Relaxed structures: RbH2PO4

In RbH2PO4, one O atom in 16 (next to 1 H and 1 P) was replaced by N, F or S. All runs used one cell of 32 atoms, in which the atoms and the lattice relaxed.

RbH2PO4 (Fdd2), relaxed in PBEsol:
{"group": "Fdd2", "cell": {"a": 10.726, "b": 10.854, "c": 7.23}, "sites": [["H", "16b", 0.066, 0.2028, 0.633], ["O", "16b", 0.0265, 0.3847, 0.1294], ["O", "16b", 0.1152, 0.0263, 0.3843], ["P", "8a", 0, 0, 0.5141], ["Rb", "8a", 0, 0, 0.0012]]}

RbH2PO4 (Fdd2), relaxed in r2SCAN+D3(BJ)-ATM:
{"group": "Fdd2", "cell": {"a": 10.665, "b": 10.81, "c": 7.242}, "sites": [["H", "16b", 0.0691, 0.2097, 0.6329], ["O", "16b", 0.0298, 0.3851, 0.1278], ["O", "16b", 0.1145, 0.0295, 0.3854], ["P", "8a", 0, 0, 0.517], ["Rb", "8a", 0, 0, 0.9994]]}

RbH2PO4 (Fdd2), relaxed in HSE06:
{"group": "Fdd2", "cell": {"a": 10.833, "b": 11.023, "c": 7.351}, "sites": [["H", "16b", 0.0734, 0.2082, 0.634], ["O", "16b", 0.0267, 0.387, 0.1265], ["O", "16b", 0.1128, 0.0264, 0.3868], ["P", "8a", 0, 0, 0.5177], ["Rb", "8a", 0, 0, 0.9964]]}

N substituting for O (next to 1 H and 1 P) in RbH2PO4 (Fdd2), 1 in 16, spin-polarized, relaxed in r2SCAN:
32
Lattice="-0.0644 -0.0304 7.3257 5.4525 -5.4169 -0.0243 5.4185 5.3861 -0.07" pbc="T T T"
P 5.466 0.013 -0.032
O 2.412 -1.443 0.797
H 3.167 -0.729 0.792
O 6.718 -0.271 0.77
O 4.217 0.3 0.774
H 7.725 0.793 0.857
O 8.481 1.508 0.907
Rb 2.74 2.699 1.645
P 2.694 -2.604 1.826
O 6.773 2.444 2.449
H 5.991 3.265 2.529
O 5.053 4.108 2.636
N 5.815 -4.26 2.681
H 5.126 -3.493 2.77
O 3.803 -2.232 2.751
Rb 5.4 -0.01 3.505
P 5.334 5.257 3.629
H 8.545 -0.846 4.442
O 9.531 0.186 4.401
O 7.782 -1.569 4.463
H 2.207 0.695 4.544
O 2.943 1.399 4.535
O 1.132 -0.407 4.567
P 8.086 -2.769 5.441
Rb 2.702 -2.742 5.377
O 6.841 -3.057 6.253
H 5.853 -1.961 6.319
O 5.106 -1.245 6.341
O 5.69 1.209 6.334
H 4.924 1.904 6.312
O 3.883 2.956 6.262
Rb 10.779 -0.069 7.104

F substituting for O (next to 1 H and 1 P) in RbH2PO4 (Fdd2), 1 in 16, spin-polarized, relaxed in r2SCAN:
32
Lattice="-0.0344 0.011 7.4414 5.5677 -5.5977 -0.033 5.4693 5.5003 -0.0169" pbc="T T T"
O 4.303 0.21 0.741
O 2.495 -1.522 0.808
H 3.576 -0.545 0.757
O 6.789 -0.294 0.776
H 7.52 0.467 0.789
O 8.552 1.469 0.845
P 8.195 2.728 1.61
Rb 2.845 2.829 1.817
O 6.944 2.416 2.518
H 6.269 3.199 2.629
H 4.568 -3.172 2.721
O 3.921 -2.441 2.658
O 5.21 4.198 2.812
F 5.885 -4.493 2.87
Rb 5.514 -0.014 3.617
P 5.467 5.3 3.819
H 8.818 -0.861 4.631
O 9.799 0.118 4.572
O 2.937 1.518 4.648
O 8.022 -1.588 4.667
O 1.255 -0.348 4.67
H 2.215 0.762 4.68
Rb 8.185 2.66 5.483
P 8.244 -2.85 5.554
O 5.757 1.159 6.372
H 4.698 2.236 6.357
O 4.018 3.004 6.367
O 7.085 -3.081 6.487
H 6.018 -2.04 6.502
O 5.255 -1.342 6.494
P 5.529 -0.016 7.284
Rb 0.027 0.059 7.423

F substituting for O (next to 1 H and 1 P) in RbH2PO4 (Fdd2), 1 in 16, spin-polarized, relaxed in PBEsol:
32
Lattice="-0.0392 0.0138 7.3969 5.5543 -5.5711 -0.0386 5.4952 5.513 -0.0182" pbc="T T T"
O 2.501 -1.496 0.809
H 3.54 -0.578 0.768
O 6.803 -0.255 0.776
O 4.296 0.204 0.761
H 7.553 0.546 0.786
O 8.542 1.49 0.834
P 8.207 2.756 1.626
Rb 2.861 2.85 1.778
O 6.956 2.464 2.537
H 6.246 3.273 2.629
H 4.589 -3.188 2.692
O 3.929 -2.445 2.661
F 5.851 -4.431 2.829
O 5.24 4.218 2.774
Rb 5.522 0.003 3.592
P 5.49 5.33 3.791
O 8.029 -1.55 4.601
H 8.841 -0.808 4.586
O 1.265 -0.326 4.643
O 9.8 0.157 4.55
H 2.191 0.746 4.637
O 2.938 1.516 4.595
P 8.248 -2.816 5.497
Rb 8.208 2.7 5.464
O 5.725 1.203 6.338
H 4.739 2.18 6.334
O 4.019 2.991 6.345
O 7.055 -3.036 6.42
H 6.073 -2.045 6.434
O 5.273 -1.317 6.427
P 5.519 -0.003 7.251
Rb 0.026 0.054 7.358

F substituting for O (next to 1 H and 1 P) in RbH2PO4 (Fdd2), 1 in 16, spin-polarized, relaxed in r2SCAN+D3(BJ)-ATM:
32
Lattice="-0.0333 0.02 7.3937 5.5135 -5.5406 -0.0391 5.4263 5.4543 -0.0094" pbc="T T T"
O 4.252 0.226 0.749
O 2.458 -1.505 0.798
H 3.52 -0.533 0.759
O 6.734 -0.305 0.784
H 7.474 0.456 0.798
O 8.495 1.446 0.849
P 8.127 2.703 1.612
Rb 2.813 2.794 1.802
O 6.88 2.383 2.517
O 3.894 -2.403 2.646
H 6.197 3.166 2.624
H 4.542 -3.134 2.719
F 5.855 -4.438 2.812
O 5.155 4.158 2.795
Rb 5.459 -0.004 3.603
P 5.427 5.268 3.789
O 9.71 0.168 4.528
O 7.931 -1.54 4.629
H 8.725 -0.813 4.589
O 1.257 -0.346 4.633
H 2.209 0.751 4.642
O 2.932 1.512 4.611
P 8.171 -2.803 5.51
Rb 8.125 2.644 5.452
O 5.721 1.178 6.343
H 4.682 2.239 6.327
O 3.993 3.01 6.331
O 7.011 -3.05 6.438
O 5.191 -1.318 6.449
H 5.955 -2.022 6.454
P 5.478 -0.001 7.248
Rb 0.018 0.063 7.37

S substituting for O (next to 1 H and 1 P) in RbH2PO4 (Fdd2), 1 in 16, relaxed in r2SCAN (doubtful):
32
Lattice="0.0618 0.0424 7.4267 5.6673 -5.2864 0.0133 5.6713 5.295 0.0773" pbc="T T T"
Rb 5.657 -5.1 0.054
O 2.394 -1.378 0.733
H 3.693 -0.525 0.748
O 4.498 0.097 0.829
O 6.954 -0.425 0.892
H 7.618 0.365 0.934
O 8.642 1.436 1.043
P 8.167 2.706 1.714
Rb 3.373 2.697 1.829
O 6.783 2.399 2.404
H 6.253 3.258 2.654
H 4.347 -2.708 2.797
O 3.458 -2.219 2.845
S 6.152 -3.377 2.877
O 5.369 4.365 2.893
P 5.68 -5.096 3.809
Rb 5.743 -0.122 3.758
O 1.301 -0.251 4.642
H 2.06 0.401 4.585
O 3.362 1.42 4.617
O 8.489 -1.355 4.786
H 9.274 -0.6 4.823
O 10.199 0.383 4.881
P 3.122 2.6 5.512
Rb 8.525 2.618 5.706
H 5.074 2.102 6.439
O 4.368 2.875 6.43
O 7.58 -2.954 6.485
H 6.787 -2.287 6.462
O 5.575 -1.432 6.543
O 6.086 1.074 6.482
P 5.809 -0.158 7.326

S substituting for O (next to 1 H and 1 P) in RbH2PO4 (Fdd2), 1 in 16, relaxed in PBEsol:
32
Lattice="0.0559 0.0229 7.3659 5.6739 -5.3219 0.0227 5.6437 5.2938 0.0586" pbc="T T T"
Rb 5.711 -5.17 0.039
O 2.437 -1.395 0.743
H 3.623 -0.591 0.76
O 4.458 0.072 0.833
O 6.936 -0.406 0.895
H 7.641 0.41 0.925
O 8.61 1.4 1.004
P 8.156 2.674 1.716
Rb 3.33 2.688 1.795
O 6.775 2.392 2.406
H 6.207 3.296 2.637
S 6.154 -3.436 2.822
H 4.413 -2.789 2.778
O 3.506 -2.28 2.85
O 5.373 4.327 2.825
Rb 5.72 -0.158 3.71
P 5.72 -5.157 3.78
O 1.333 -0.252 4.6
H 2.121 0.449 4.559
O 3.273 1.368 4.579
O 8.481 -1.42 4.699
H 9.299 -0.641 4.755
O 10.183 0.311 4.822
P 3.062 2.585 5.468
Rb 8.491 2.569 5.645
O 7.512 -2.967 6.444
H 6.69 -2.26 6.413
O 6.027 1.069 6.417
H 5.058 2.015 6.383
O 4.321 2.828 6.378
O 5.566 -1.45 6.464
P 5.773 -0.173 7.283

S substituting for O (next to 1 H and 1 P) in RbH2PO4 (Fdd2), 1 in 16, relaxed in r2SCAN+D3(BJ)-ATM:
32
Lattice="0.0428 0.0563 7.3846 5.6364 -5.2297 -0.0113 5.6423 5.2407 0.0729" pbc="T T T"
Rb 5.61 -5.043 0.023
O 2.367 -1.353 0.718
H 3.653 -0.519 0.732
O 4.469 0.098 0.815
O 6.922 -0.439 0.881
H 7.59 0.353 0.925
O 8.602 1.412 1.031
P 8.119 2.681 1.7
Rb 3.355 2.668 1.797
O 6.74 2.368 2.389
H 6.2 3.23 2.639
S 6.124 -3.323 2.817
H 4.334 -2.659 2.773
O 3.439 -2.176 2.828
O 5.326 4.316 2.873
Rb 5.706 -0.112 3.723
P 5.642 -5.028 3.759
O 1.286 -0.244 4.621
H 2.053 0.404 4.562
O 3.336 1.408 4.578
O 8.412 -1.314 4.722
H 9.203 -0.558 4.757
O 10.128 0.411 4.819
P 3.093 2.589 5.472
Rb 8.452 2.608 5.659
O 7.53 -2.921 6.427
H 6.726 -2.261 6.406
O 6.046 1.076 6.43
H 5.053 2.096 6.389
O 4.343 2.874 6.377
O 5.518 -1.425 6.491
P 5.759 -0.152 7.276

S substituting for O (next to 1 H and 1 P) in RbH2PO4 (Fdd2), 1 in 16, relaxed in HSE06:
32
Lattice="0.103 0.0193 7.4959 5.7204 -5.3969 0.0616 5.7131 5.3929 0.0921" pbc="T T T"
Rb 5.757 -5.215 0.119
O 2.457 -1.436 0.768
H 3.755 -0.554 0.777
O 6.995 -0.388 0.912
O 4.54 0.083 0.852
H 7.654 0.394 0.952
O 8.688 1.471 1.073
P 8.242 2.741 1.752
Rb 3.399 2.742 1.902
O 6.853 2.464 2.439
H 6.338 3.32 2.689
H 4.365 -2.817 2.833
O 3.492 -2.323 2.878
O 5.456 4.45 2.938
S 6.199 -3.494 2.967
Rb 5.802 -0.145 3.83
P 5.761 -5.227 3.896
H 2.082 0.413 4.622
O 1.343 -0.251 4.668
O 3.393 1.453 4.692
O 8.636 -1.432 4.911
H 9.41 -0.686 4.95
O 10.334 0.32 4.996
P 3.172 2.628 5.59
Rb 8.654 2.618 5.804
H 5.107 2.102 6.53
O 4.403 2.864 6.532
O 7.663 -3.003 6.59
H 6.892 -2.323 6.561
O 5.686 -1.437 6.626
O 6.138 1.071 6.572
P 5.892 -0.165 7.412
